Computed properties of Ca2BiSb (R3m)

The starting structure is a calculated one from the Alexandria database (agm005123878).

Method
Our DFT code relaxed the cell in r2SCAN, with our DFT code's soft PAW datasets, plane waves to 500 eV, Gaussian smearing of 0.1 eV. That geometry also served for the hybrid HSE06 (VASP). A copy was also relaxed with PBEsol (our DFT code) and the machine-learned potential PET-OMat-S.

Computing times, on virtual CPUs of a shared AMD EPYC server
Method | k-points | One run
r2SCAN (our DFT code) | 9×9×9 | 46 s on 1 CPU
r2SCAN (VASP) | 9×9×9 | not given
PBEsol (our DFT code) | 9×9×9 | 50 s on 1 CPU
r2SCAN+SOC (our DFT code) | 9×9×9 | 78 s on 2 CPUs
MS-B86bl (VASP) | 9×9×9 | not given
HSE06 (VASP) | 8×8×8 | not given
PET-OMat-S | n/a | under 1 s on 1 CPU
One run is the wall time to compute the 4-atom cell from scratch, at fixed geometry with those k-points, plus any analysis of its bands, orbitals and charges, which differs between methods. HSE06 (VASP) takes its exact exchange from every second k-point along each axis.

HSE06 tends to make a metal's bands too wide and its moments too large, so a GGA is often nearer to measurement. The density of states is a broadened average over interpolated bands, and can be 20% or more from the value at the Fermi level itself.

Structure
data_Ca2BiSb
_symmetry_space_group_name_H-M 'R3m'
_symmetry_Int_Tables_number 160
_cell_length_a 4.932
_cell_length_b 4.932
_cell_length_c 19.39
_cell_angle_alpha 90
_cell_angle_beta 90
_cell_angle_gamma 120
loop_
_atom_site_label
_atom_site_fract_x
_atom_site_fract_y
_atom_site_fract_z
Ca1 0 0 0.9998
Ca2 0 0 0.8187
Sb1 0 0 0.4143
Bi1 0 0 0.5719

Stability
At 0 K, PBEsol finds no imaginary vibration at the zone centre.

Properties
Property | r2SCAN | HSE06 | PBEsol | PET-OMat-S
Formation energy (eV/atom) | −0.948 | n/a | −0.790 | −0.760
Volume per atom (Å³) | 34.04 | n/a | 32.78 | 34.55
Bulk modulus (GPa) | n/a | n/a | 35 | 32
Density of states at E_F (states/eV per atom) | 0.10 | 0.04 | 0.20 | n/a
Shear modulus (GPa) | n/a | n/a | 15 | 15
Debye temperature from elasticity (K) | n/a | n/a | 175 | 181
Highest phonon at Γ (cm⁻¹) | n/a | n/a | 209 | 200

It has no band gap in r2SCAN, and the states at the Fermi level are mainly Bi p and Sb p. It has none in HSE06 either.